LaY4Au5 (P4/mmm)

The starting structure is a calculated one from the Alexandria database (agm003640171).

Our DFT code relaxed the cell in r2SCAN, with our DFT code's soft PAW datasets, plane waves to 500 eV, Gaussian smearing of 0.1 eV. That geometry also served for the hybrid HSE06 (our DFT code). A copy was also relaxed with PBEsol (our DFT code) and the machine-learned potential PET-OMat-S.

Computing times, on virtual CPUs of a shared AMD EPYC server
Method | k-points | One run
r2SCAN (our DFT code) | 9×9×2 | 50 s on 1 CPU
r2SCAN (VASP) | 9×9×2 | not given
PBEsol (our DFT code) | 9×9×2 | 34 s on 1 CPU
r2SCAN+SOC (our DFT code) | 9×9×2 | 58 s on 2 CPUs
TM (VASP) | 9×9×2 | not given
HISS (our DFT code) | 9×9×2 | 43 s on 8 CPUs
HSE06 (our DFT code) | 9×9×2 | 38 s on 8 CPUs
PET-OMat-S | n/a | under 1 s on 1 CPU
One run is the wall time to compute the 10-atom cell from scratch, at fixed geometry with those k-points, plus any analysis of its bands, orbitals and charges, which differs between methods.

HSE06 tends to make a metal's bands too wide and its moments too large, so a GGA is often nearer to measurement. The density of states is a broadened average over interpolated bands, and can be 20% or more from the value at the Fermi level itself.

Formation energy (eV/atom): r2SCAN gives −0.916, PBEsol gives −0.843, PET-OMat-S gives −0.866
Volume per atom (Å³): r2SCAN gives 23.74, PBEsol gives 22.98, PET-OMat-S gives 24.08
Bulk modulus (GPa): PBEsol gives 92, PET-OMat-S gives 78
Density of states at E_F (states/eV per atom): r2SCAN gives 0.61, HSE06 gives 0.51, PBEsol gives 0.68
Shear modulus (GPa): PBEsol gives 32, PET-OMat-S gives 25
Debye temperature from elasticity (K): PBEsol gives 204, PET-OMat-S gives 182
Highest phonon at Γ (cm⁻¹): PBEsol gives 176, PET-OMat-S gives 158

It has no band gap in r2SCAN. It has none in HISS or HSE06 either.

At 0 K, PBEsol finds no imaginary vibration at the zone centre.

The crystal is tetragonal, P4/mmm (No. 123), with a = 3.617 Å, c = 18.143 Å. Its sites are Y 2g (0, 0, 0.2065), 2g (0, 0, 0.4022); La 1a (0, 0, 0); Au 1d (1/2, 1/2, 1/2), 2h (1/2, 1/2, 0.1151), 2h (1/2, 1/2, 0.3036).